Crystal record: Lu4In4AlGaN10 (Pm)

Lu4In4AlGaN10 was modelled from Sc2In2AlN5 (R3m; itself made from ScN by substitution) by replacing 50% of the Al by Ga in an ordered pattern, then replacing Sc by Lu.

How was it computed?
The geometry is from PBEsol (our DFT code, 420 eV cutoff) under symmetry constraints. Single-point runs followed with the hybrid HSEsol (our DFT code).

Computing times, on virtual CPUs of a shared Intel Xeon (Granite Rapids) server
Method | k-points | One run
PBEsol (our DFT code) | 7×4×2 | 3.4 min on 2 CPUs
r2SCAN (our DFT code) | 7×4×2 | 4.3 min on 1 CPU
HSEsol (our DFT code) | 4×2×1 | 5.7 min on 2 CPUs
One run is the wall time to compute the 20-atom cell from scratch, at fixed geometry with those k-points, plus any analysis of its bands, orbitals and charges, which differs between methods.

The HSEsol k-mesh misses a band edge, which was reached by a step of 0.19 eV along the PBEsol bands.

What does the calculation predict?
Property | Method and value
Band gap (eV) | PBEsol gives 1.34, HSEsol gives 2.50
Formation energy (eV/atom) | PBEsol gives −0.773
Volume per atom (Å³) | PBEsol gives 12.06

In PBEsol the valence edge is mainly N p. In VASP, PBEsol gives a band gap of 1.51 eV and a formation energy of −0.870 eV/atom.

What is known of its stability?
At 0 K, the machine-learned potential PET-MAD-S 1.6 finds no imaginary vibration in a supercell of 40 atoms.

Where are the atoms?
The crystal is monoclinic (Pm). Its primitive cell in POSCAR format:
Lu4In4AlGaN10
1.0
-1.6347 -2.8313 0
-4.9061 2.8326 0
1.6354 -0.9442 -13.0248
N Ga Al Lu In
10 1 1 4 4
Direct
0 0.6987 0.0936
0.5 0.1967 0.0927
0 0.1003 0.301
0.5 0.6004 0.3012
0.5 0.0021 0.5052
0 0.501 0.5039
0 0.8997 0.7153
0.5 0.4123 0.715
0 0.3029 0.8882
0.5 0.7895 0.8883
0.5 0.0996 0.8012
0 0.5987 0.7998
0 0.9963 0.9895
0.5 0.4974 0.992
0 0.8006 0.4021
0.5 0.3007 0.4022
0.5 0.8991 0.1964
0 0.3985 0.1966
0 0.203 0.6087
0.5 0.7024 0.607